Relaxed structures: SnMoSe4

In SnMoSe4 at 4 GPa, every Mo atom was replaced by W or Re. Each began in the structure of SnMoSe4, and the atoms and the lattice relaxed at 4 GPa within its symmetry.

SnMoSe4 (P3m1), at 4 GPa, relaxed in r2SCAN+rVV10 (VASP):
{"group": "P3m1", "cell": {"a": 3.566, "c": 11.8}, "sites": [["Mo", "1a", 0, 0, 0.1267], ["Se", "1a", 0, 0, 0.763], ["Se", "1b", "1/3", "2/3", 0.4839], ["Se", "1b", "1/3", "2/3", 0.9962], ["Se", "1c", "2/3", "1/3", 0.2564], ["Sn", "1c", "2/3", "1/3", 0.6237]]}

SnWSe4 (P3m1), at 4 GPa, relaxed in rev-vdW-DF2 (VASP):
{"group": "P3m1", "cell": {"a": 3.566, "c": 11.783}, "sites": [["Se", "1a", 0, 0, 0.7662], ["Se", "1b", "1/3", "2/3", 0.4806], ["Se", "1b", "1/3", "2/3", 0.9944], ["Se", "1c", "2/3", "1/3", 0.2582], ["Sn", "1c", "2/3", "1/3", 0.6238], ["W", "1a", 0, 0, 0.1268]]}

SnWSe4 (P3m1), at 4 GPa, relaxed in r2SCAN+rVV10 (VASP):
{"group": "P3m1", "cell": {"a": 3.562, "c": 11.855}, "sites": [["Se", "1a", 0, 0, 0.7627], ["Se", "1b", "1/3", "2/3", 0.4848], ["Se", "1b", "1/3", "2/3", 0.9971], ["Se", "1c", "2/3", "1/3", 0.255], ["Sn", "1c", "2/3", "1/3", 0.624], ["W", "1a", 0, 0, 0.1264]]}

SnReSe4 (P3m1), at 4 GPa, spin-polarized, relaxed in rev-vdW-DF2 (VASP):
{"group": "P3m1", "cell": {"a": 3.633, "c": 11.364}, "sites": [["Re", "1a", 0, 0, 0.1281], ["Se", "1a", 0, 0, 0.7682], ["Se", "1b", "1/3", "2/3", 0.0011], ["Se", "1b", "1/3", "2/3", 0.4756], ["Se", "1c", "2/3", "1/3", 0.2543], ["Sn", "1c", "2/3", "1/3", 0.6227]]}
